MgZnSn2P3Sb (P1)

MgZnSn2P3Sb was modelled from Zn2Sn2P3Sb (C2) by replacing 50% of the Zn by Mg in an ordered pattern.

Our DFT code relaxed the cell in HSE06, with our DFT code's soft PAW datasets, plane waves to 420 eV, Gaussian smearing of 0.02 eV. A copy was also relaxed with r2SCAN (our DFT code), r2SCAN+SOC (our DFT code) and the hybrid r2SCAN0+SOC (our DFT code).

Computing times, on virtual CPUs of a shared AMD EPYC server
Method | k-points | One run
HSE06 (our DFT code) | 5×5×5 | 1.8 min on 4 CPUs
r2SCAN (our DFT code) | 5×5×5 | 2.2 min on 1 CPU
r2SCAN+SOC (our DFT code) | 5×5×5 | 2.9 min on 2 CPUs
r2SCAN0+SOC (our DFT code) | 3×3×3 | 5.5 min on 8 CPUs
One run is the wall time to compute the 8-atom cell from scratch, at fixed geometry with those k-points, plus any analysis of its bands, orbitals and charges, which differs between methods. Semilocal runs correct the energies, forces and stresses of r2SCAN0+SOC (our DFT code) for a coarse k-mesh, and a single run's time leaves them out.

The formation energy's elemental references include orthorhombic P. r2SCAN0 is a global hybrid on r2SCAN. r2SCAN0 typically makes a semiconductor's gap 0.7 eV too wide.

Triclinic, P1 (No. 1), with a = 5.904 Å, b = 5.964 Å, c = 7.176 Å, α = 113.9°, β = 113.7°, γ = 90.5°
P (0.776, 0.488, 0.990), (0.536, 0.755, 0.506), (0.016, 0.253, 0.505)
Mg (0.136, 0.862, 0.275)
Zn (0.866, 0.137, 0.730)
Sn (0.662, 0.390, 0.257), (0.406, 0.610, 0.744)
Sb (0.244, 0.004, 0.993)

Mg has 3 P at 2.53 to 2.55 and 1 Sb at 2.76 Å; Zn has 3 P at 2.41 to 2.45 and 1 Sb at 2.65 Å; Sn has 3 P at 2.53 to 2.56 and 1 Sb at 2.76 to 2.77 Å.

At 0 K, HSE06 finds no imaginary vibration at the zone centre. Its HSE06 energy of mixing from Zn2Sn2P3Sb and Mg2Sn2P3Sb in the C2 structure is +6 meV/atom.

Property | HSE06 | r2SCAN | r2SCAN+SOC | r2SCAN0+SOC
Band gap (eV) | 1.23 | 0.87 | 0.82 | 2.06
Formation energy (eV/atom) | −0.250 | −0.262 | −0.260 | n/a
Volume per atom (Å³) | 25.87 | 25.84 | 25.82 | 25.50
Harmonic-mean hole mass (m_e) | n/a | 0.18 | 0.18 | n/a

In HSE06 the gap is direct. SG4 in the program VASP disagrees on the formation energy, giving −0.126 eV/atom.